Tetragonal AgCu7 from first principles

The starting structure is a calculated one from the Open Quantum Materials Database.

Method
We optimised the atoms and lattice with plane-wave r2SCAN in our DFT code, keeping the symmetry. For comparison we relaxed it with PBEsol (our DFT code) and the machine-learned potential MACE-MPA-0.

Computing times, on virtual CPUs of a shared AMD EPYC server
Method | k-points | One run
r2SCAN (our DFT code) | 10×10×10 | 78 s on 1 CPU
r2SCAN (VASP) | 10×10×10 | not given
PBEsol (our DFT code) | 10×10×10 | 50 s on 1 CPU
HSE06 (our DFT code) | 10×10×10 | 47 s on 16 CPUs
MACE-MPA-0 | n/a | under 1 s on 1 CPU
One run is the wall time to compute the 8-atom cell from scratch, at fixed geometry with those k-points, plus any analysis of its bands, orbitals and charges, which differs between methods.

The density of states is a broadened average over interpolated bands, and can be 20% or more from the value at the Fermi level itself.

Properties
Property | Method and value
Formation energy (eV/atom) | r2SCAN gives 0.055, PBEsol gives 0.046, MACE-MPA-0 gives 0.046
Volume per atom (Å³) | r2SCAN gives 12.19, PBEsol gives 12.01, MACE-MPA-0 gives 12.81
Bulk modulus (GPa) | PBEsol gives 160, MACE-MPA-0 gives 124
Density of states at E_F (states/eV per atom) | r2SCAN gives 0.29, PBEsol gives 0.30
Shear modulus (GPa) | PBEsol gives 57, MACE-MPA-0 gives 44
Debye temperature from elasticity (K) | PBEsol gives 357, MACE-MPA-0 gives 316
Highest phonon at Γ (cm⁻¹) | PBEsol gives 249, MACE-MPA-0 gives 223

It has no band gap in r2SCAN. It has none in HSE06 either.

Stability
At 0 K, PBEsol finds no imaginary vibration at the zone centre. In r2SCAN it is unstable against its elements.

Structure
The crystal is tetragonal (I4/mmm). Its primitive cell in POSCAR format:
AgCu7
1.0
-3.6728 0 0
0 3.6728 0
1.8364 -1.8364 -7.227
Cu Ag
7 1
Direct
0 0 0
0.7499 0.7499 0.4998
0.2501 0.2501 0.5002
0.8686 0.3686 0.7371
0.1314 0.6314 0.2629
0.3686 0.8686 0.7371
0.6314 0.1314 0.2629
0.5 0.5 0